Computed properties of BaSrGeSe4 (Pm)

This crystal was modelled from Ba2GeSe4 (P21/m) by replacing 50% of the Ba by Sr in an ordered pattern.

Our DFT code relaxed the cell in r2SCAN, with our DFT code's soft PAW datasets, plane waves to 500 eV, Gaussian smearing of 0.02 eV. That geometry also served for the hybrid HSE06 (VASP). A copy was also relaxed with PBEsol (our DFT code).

Computing times, on virtual CPUs of a shared AMD EPYC server
Method | k-points | One run
r2SCAN (our DFT code) | 4×4×3 | 2.1 min on 2 CPUs
PBEsol (our DFT code) | 4×4×3 | 1.8 min on 1 CPU
v2-sregTM (VASP) | 4×4×3 | not given
GLLB-SC (GPAW) | 4×4×3 | not given
r2SCANh (our DFT code) | 2×2×2 | 94 s on 2 CPUs
HSE06 (VASP) | 2×2×2 | not given
One run is the wall time to compute the 14-atom cell from scratch, at fixed geometry with those k-points, plus any analysis of its bands, orbitals and charges, which differs between methods.

A machine-learned potential finds that this structure, once disturbed, distorts and gains at least 6 meV per atom.

The crystal is monoclinic (Pm). Its primitive cell in POSCAR format:
BaSrGeSe4
1.0
7.1137 0 0.1159
0 7.0878 0
-2.9129 0 8.3742
Ge Se Ba Sr
2 8 2 2
Direct
0.7796 0.25 0.2014
0.2193 0.75 0.7978
0.5934 0.25 0.3823
0.4192 0.75 0.6322
0.6179 0.25 0.9253
0.3993 0.75 0.0695
0.9987 0.5077 0.262
0.0002 0.4944 0.7371
0.0002 0.0056 0.7371
0.9987 0.9923 0.262
0.2268 0.25 0.0539
0.7218 0.75 0.4294
0.7753 0.75 0.947
0.2495 0.25 0.5631

At 0 K, r2SCAN finds it unstable, with imaginary vibration at the zone centre (down to 39i cm⁻¹).

Property | r2SCAN | HSE06 | PBEsol
Band gap (eV) | 1.81 | 2.34 | 1.20
Formation energy (eV/atom) | −1.537 | n/a | −1.321
Volume per atom (Å³) | 30.33 | n/a | 28.89
Harmonic-mean hole mass (m_e) | 0.50 | n/a | 0.36
Long-wavelength refractive index | 2.31 | n/a | n/a

In r2SCAN the gap is direct; the valence edge is mainly Se p; the conduction edge is mainly Se p and Ge s.